Relaxed structures: SiGe

One point defect at a time was put into SiGe: Ge vacancy (site 1 of 4); Ge vacancy (site 3 of 4); H interstitial. The perfect cell has 48 atoms. Its lattice was held, and the atoms relaxed.

SiGe (R3), relaxed in r2SCAN:
{"group": "R3", "cell": {"a": 6.764, "c": 19.376}, "sites": [["Ge", "3a", 0, 0, 0.0216], ["Ge", "3a", 0, 0, 0.1479], ["Ge", "3a", 0, 0, 0.4777], ["Ge", "9b", 0.0056, 0.6703, 0.3118], ["Si", "3a", 0, 0, 0.3531], ["Si", "3a", 0, 0, 0.6897], ["Si", "3a", 0, 0, 0.813], ["Si", "9b", 0.0048, 0.6687, 0.5206]]}

SiGe (R3), relaxed in PBEsol:
{"group": "R3", "cell": {"a": 6.757, "c": 19.342}, "sites": [["Ge", "3a", 0, 0, 0.0217], ["Ge", "3a", 0, 0, 0.1481], ["Ge", "3a", 0, 0, 0.4775], ["Ge", "9b", 0.006, 0.6703, 0.3118], ["Si", "3a", 0, 0, 0.3528], ["Si", "3a", 0, 0, 0.69], ["Si", "3a", 0, 0, 0.8131], ["Si", "9b", 0.0052, 0.669, 0.5205]]}

A neutral Ge vacancy (site 1 of 4) in SiGe (R3), 48-atom cell, spin-polarized, relaxed in r2SCAN:
{"group": "R3", "cell": {"a": 13.529, "c": 19.376}, "sites": [["Ge", "3a", 0, 0, 0.8528], ["Ge", "3a", 0, 0, 0.9791], ["Ge", "9b", 0.0001, 0.4993, 0.5227], ["Ge", "9b", 0.0023, 0.1623, 0.6872], ["Ge", "9b", 0.0036, 0.6687, 0.6886], ["Ge", "9b", 0.1636, 0.4959, 0.6882], ["Ge", "9b", 0.1642, 0.0016, 0.3569], ["Ge", "9b", 0.1668, 0.334, 0.3128], ["Ge", "9b", 0.1701, 0.8298, 0.1862], ["Si", "3a", 0, 0, 0.1858], ["Si", "3a", 0, 0, 0.3081], ["Si", "3a", 0, 0, 0.632], ["Si", "9b", 0.0011, 0.168, 0.1458], ["Si", "9b", 0.002, 0.5002, 0.3101], ["Si", "9b", 0.002, 0.1493, 0.4815], ["Si", "9b", 0.0023, 0.6679, 0.48], ["Si", "9b", 0.0077, 0.5038, 0.1868], ["Si", "9b", 0.165, 0.4947, 0.4788], ["Si", "9b", 0.1668, 0.8324, 0.9809]]}

A neutral Ge vacancy (site 1 of 4) in SiGe (R3), 48-atom cell, spin-polarized, relaxed in PBEsol:
{"group": "R3", "cell": {"a": 13.515, "c": 19.342}, "sites": [["Ge", "3a", 0, 0, 0.8527], ["Ge", "3a", 0, 0, 0.9792], ["Ge", "9b", 0.0001, 0.4993, 0.5231], ["Ge", "9b", 0.0002, 0.4993, 0.9798], ["Ge", "9b", 0.0019, 0.1599, 0.6862], ["Ge", "9b", 0.0037, 0.6692, 0.6885], ["Ge", "9b", 0.1625, 0.0017, 0.3593], ["Ge", "9b", 0.1629, 0.495, 0.688], ["Ge", "9b", 0.1711, 0.3443, 0.1858], ["Si", "3a", 0, 0, 0.1848], ["Si", "3a", 0, 0, 0.307], ["Si", "3a", 0, 0, 0.6234], ["Si", "9b", 0.002, 0.1697, 0.1457], ["Si", "9b", 0.0022, 0.6685, 0.4803], ["Si", "9b", 0.0024, 0.133, 0.485], ["Si", "9b", 0.0029, 0.5006, 0.3091], ["Si", "9b", 0.0121, 0.5055, 0.186], ["Si", "9b", 0.1647, 0.4929, 0.4784], ["Si", "9b", 0.1676, 0.8318, 0.9815]]}

A neutral Ge vacancy (site 3 of 4) in SiGe (R3), 48-atom cell, spin-polarized, relaxed in r2SCAN:
{"group": "R3", "cell": {"a": 13.529, "c": 19.376}, "sites": [["Ge", "3a", 0, 0, 0.5214], ["Ge", "3a", 0, 0, 0.8694], ["Ge", "9b", 0.0011, 0.5009, 0.8511], ["Ge", "9b", 0.0014, 0.5004, 0.5208], ["Ge", "9b", 0.0022, 0.6676, 0.6875], ["Ge", "9b", 0.0048, 0.1704, 0.6891], ["Ge", "9b", 0.151, 0.0008, 0.0198], ["Ge", "9b", 0.1657, 0.3334, 0.311], ["Ge", "9b", 0.1676, 0.4966, 0.0219], ["Si", "3a", 0, 0, 0.1895], ["Si", "3a", 0, 0, 0.3117], ["Si", "3a", 0, 0, 0.6459], ["Si", "9b", 0.0025, 0.1694, 0.4795], ["Si", "9b", 0.0035, 0.6688, 0.479], ["Si", "9b", 0.0071, 0.5041, 0.6457], ["Si", "9b", 0.1629, 0.0012, 0.8139], ["Si", "9b", 0.164, 0.0014, 0.1449], ["Si", "9b", 0.1669, 0.3355, 0.5202], ["Si", "9b", 0.1703, 0.3407, 0.6434]]}

A neutral Ge vacancy (site 3 of 4) in SiGe (R3), 48-atom cell, spin-polarized, relaxed in PBEsol:
{"group": "R3", "cell": {"a": 13.515, "c": 19.342}, "sites": [["Ge", "3a", 0, 0, 0.5214], ["Ge", "3a", 0, 0, 0.874], ["Ge", "9b", 0.0008, 0.4997, 0.5207], ["Ge", "9b", 0.0018, 0.5012, 0.8506], ["Ge", "9b", 0.0026, 0.6675, 0.6874], ["Ge", "9b", 0.0055, 0.171, 0.6895], ["Ge", "9b", 0.1423, 0.0008, 0.0176], ["Ge", "9b", 0.1657, 0.3334, 0.3108], ["Ge", "9b", 0.1673, 0.4957, 0.022], ["Si", "3a", 0, 0, 0.1899], ["Si", "3a", 0, 0, 0.3121], ["Si", "3a", 0, 0, 0.646], ["Si", "9b", 0.0027, 0.1698, 0.4798], ["Si", "9b", 0.0039, 0.6689, 0.479], ["Si", "9b", 0.009, 0.5043, 0.6459], ["Si", "9b", 0.162, 0.0011, 0.8147], ["Si", "9b", 0.163, 0.0015, 0.1437], ["Si", "9b", 0.1669, 0.3358, 0.5205], ["Si", "9b", 0.1707, 0.3427, 0.6438]]}

A neutral H interstitial in SiGe (R3), 48-atom cell, relaxed in r2SCAN:
49
Lattice="6.7643 -3.9054 6.4588 -6.7643 -3.9054 6.4588 0 -7.8108 -6.4588" pbc="T T T"
Si -0.063 -7.81 -2.922
Ge -3.398 -9.771 -2.796
Ge 3.354 -9.758 -2.789
Ge -0.014 -3.906 -2.806
H 1.881 -7.794 -1.303
Si 0.445 -7.81 -0.637
Si 3.38 -9.787 -0.383
Si -3.331 -9.718 -0.387
Si -0.023 -3.888 -0.398
Ge -2.312 -11.723 0.424
Ge 4.506 -11.731 0.391
Ge -5.599 -9.704 0.411
Ge -2.051 -7.833 0.382
Ge 4.512 -7.831 0.419
Ge -2.271 -3.877 0.408
Ge 1.166 -1.986 0.404
Ge 1.144 -9.805 0.462
Ge 1.108 -5.797 0.454
Si -2.247 -11.729 2.838
Si 4.482 -11.731 2.792
Si -5.677 -9.779 2.81
Si -2.274 -7.79 2.795
Si 4.49 -7.786 2.825
Si 1.13 -5.861 2.849
Si -2.288 -3.921 2.821
Si 1.106 -1.921 2.807
Si 1.084 -9.784 2.856
Si -0.017 -11.723 3.634
Ge -3.407 -9.77 3.61
Ge 3.364 -9.764 3.602
Si -3.383 -5.865 3.616
Si 3.368 -5.86 3.618
Ge -0.017 -3.896 3.606
Ge -0.029 -7.812 3.67
Si -0.013 -11.718 6.012
Ge 3.424 -9.816 6.046
Si -3.369 -5.865 6.001
Si 3.386 -5.851 5.997
Ge -3.369 -9.724 6.058
Si 0.035 -7.814 6.076
Ge -0.027 -3.925 6.05
Ge 1.117 -9.791 6.875
Ge -2.206 -7.763 6.885
Ge 1.165 -5.877 6.88
Si 1.148 -9.775 9.285
Si -2.29 -7.821 9.292
Si 1.113 -5.835 9.291
Ge -0.012 -7.815 10.056
Ge 0.04 -7.805 12.498

A neutral H interstitial in SiGe (R3), 48-atom cell, relaxed in PBEsol:
49
Lattice="6.7574 -3.9014 6.4474 -6.7574 -3.9014 6.4474 0 -7.8027 -6.4474" pbc="T T T"
Si -0.062 -7.804 -2.921
Ge -3.396 -9.761 -2.782
Ge 3.344 -9.743 -2.784
Ge -0.017 -3.906 -2.802
H 1.954 -7.816 -1.321
Si 0.477 -7.806 -0.646
Si 3.362 -9.765 -0.38
Si -3.324 -9.682 -0.371
Si -0.032 -3.885 -0.393
Ge -2.326 -11.705 0.419
Ge 4.5 -11.707 0.389
Ge -5.591 -9.689 0.407
Ge -1.978 -7.824 0.359
Ge 4.499 -7.819 0.418
Ge 1.105 -5.793 0.449
Ge -2.279 -3.874 0.406
Ge 1.165 -1.988 0.398
Ge 1.132 -9.801 0.468
Si -2.248 -11.716 2.835
Si 4.472 -11.717 2.794
Si -5.672 -9.775 2.809
Si -2.279 -7.782 2.773
Si 4.48 -7.776 2.824
Si 1.126 -5.863 2.848
Si -2.295 -3.919 2.819
Si 1.099 -1.921 2.804
Si 1.075 -9.772 2.863
Si -0.021 -11.712 3.628
Ge -3.401 -9.754 3.598
Ge 3.356 -9.751 3.6
Si -3.382 -5.862 3.603
Si 3.362 -5.853 3.61
Ge -0.021 -3.896 3.592
Ge -0.042 -7.802 3.665
Si -0.021 -11.705 6.004
Ge 3.428 -9.826 6.048
Ge -3.369 -9.711 6.046
Si -3.368 -5.861 5.985
Si 3.383 -5.837 5.988
Ge -0.041 -3.927 6.04
Si 0.039 -7.808 6.071
Ge 1.118 -9.786 6.862
Ge -2.201 -7.752 6.873
Ge 1.164 -5.869 6.868
Si 1.144 -9.767 9.274
Si -2.295 -7.81 9.282
Si 1.109 -5.828 9.28
Ge -0.017 -7.808 10.036
Ge 0.042 -7.792 12.482
